Trigonal CdHg3Sn4Se4 from first principles

CdHg3Sn4Se4 was derived from HgSnSe (P3m1) by replacing 25% of the Hg by Cd in an ordered pattern.

How was it computed?
PBEsol: plane-wave DFT (our DFT code), gave the structure
HSE06: hybrid DFT (our DFT code), relaxed for itself
MACE-MPA-0: machine-learned potential, relaxed for itself
r2SCAN: meta-GGA DFT (our DFT code), relaxed for itself

Computing times, on virtual CPUs of a shared AMD EPYC server
Method | k-points | One run
PBEsol (our DFT code) | 6×5×5 | 98 s on 1 CPU
r2SCAN (our DFT code) | 6×5×5 | 82 s on 1 CPU
HSE06 (our DFT code) | 6×5×5 | 70 s on 12 CPUs
HSE06 (VASP) | 3×3×3 | not given
MACE-MPA-0 | n/a | under 1 s on 1 CPU
One run is the wall time to compute the 12-atom cell from scratch, at fixed geometry with those k-points, plus any analysis of its bands, orbitals and charges, which differs between methods.

Where are the atoms?
The crystal is trigonal (P3m1). Its primitive cell in extended XYZ format, in Å:
12
Lattice="0 0 -5.3556 -4.0851 -7.0756 0 -8.1702 0 0" pbc="T T T"
Se -10.249 -5.917 -1.911
Se -6.091 -5.917 -1.911
Se -8.17 -2.316 -1.911
Se -4.085 -2.359 -1.906
Sn -4.085 -4.784 -3.521
Sn -8.17 -4.717 -3.572
Sn -1.984 -1.146 -3.521
Sn -6.186 -1.146 -3.521
Cd 0 0 -0.193
Hg -4.085 -0.041 -0.054
Hg -2.078 -3.517 -0.054
Hg -6.092 -3.517 -0.054

What does the calculation predict?
Property | Method and value
Formation energy (eV/atom) | PBEsol gives −0.230, HSE06 gives −0.204, MACE-MPA-0 gives −0.229, r2SCAN gives −0.223
Volume per atom (Å³) | PBEsol gives 25.80, HSE06 gives 28.53, MACE-MPA-0 gives 29.96, r2SCAN gives 27.79
Bulk modulus (GPa) | MACE-MPA-0 gives 15

It has no band gap in PBEsol. It has none in HSE06 either. GAM in the program VASP has no result, as its relaxation didn't settle in 14 steps.

What is known of its stability?
At 0 K, PBEsol finds no imaginary vibration at the zone centre, though r2SCAN finds a vibration that is very soft or unstable.